Crystal record: RbMg3ZnPAs2 (Pmm2)

This crystal was built from CsMg3ZnPAs2 (Pmm2) by replacing Cs by Rb.

Structure relaxed by r2SCAN in our DFT code. Also run on that structure: the hybrid HSE06 (our DFT code). Relaxed separately: PBEsol (our DFT code).

Computing times, on virtual CPUs of a shared AMD EPYC server
Method | k-points | One run
r2SCAN (our DFT code) | 7×6×3 | 75 s on 1 CPU
PBEsol (our DFT code) | 7×6×3 | 37 s on 1 CPU
LAK (VASP) | 7×6×3 | not given
SCAN0 (VASP) | 4×4×2 | not given
HSE06 (our DFT code) | 4×4×2 | 1.9 min on 1 CPU
One run is the wall time to compute the 8-atom cell from scratch, at fixed geometry with those k-points, plus any analysis of its bands, orbitals and charges, which differs between methods.

The formation energy's elemental references include orthorhombic P.

The crystal is orthorhombic (Pmm2). Its primitive cell in extended XYZ format, in Å:
8
Lattice="4.2592 0 0 0 4.4076 0 0 0 10.3996" pbc="T T T"
Mg 0 2.204 3.642
Mg 2.13 0 3.529
Mg 2.13 0 6.765
P 0 0 5.195
Zn 0 2.204 6.859
As 2.13 2.204 2.183
As 2.13 2.204 8.153
Rb 0 0 0.004

Property | Method and value
Band gap (eV) | r2SCAN gives 1.50, HSE06 gives 1.81, PBEsol gives 1.04
Formation energy (eV/atom) | r2SCAN gives −0.711, PBEsol gives −0.550
Volume per atom (Å³) | r2SCAN gives 24.40, PBEsol gives 23.82
Bulk modulus (GPa) | PBEsol gives 31
Harmonic-mean electron mass (m_e) | r2SCAN gives 0.255, PBEsol gives 0.224
Long-wavelength refractive index | r2SCAN gives 2.64

In r2SCAN the gap is direct; the valence edge is mainly As p. SCAN0 typically makes a semiconductor's gap 0.7 eV too wide. The hybrid SCAN0 in the program VASP disagrees on the band gap, giving 2.70 eV.

At 0 K, r2SCAN finds a vibration that is very soft or unstable, though PBEsol in the program VASP finds no imaginary vibration at the zone centre.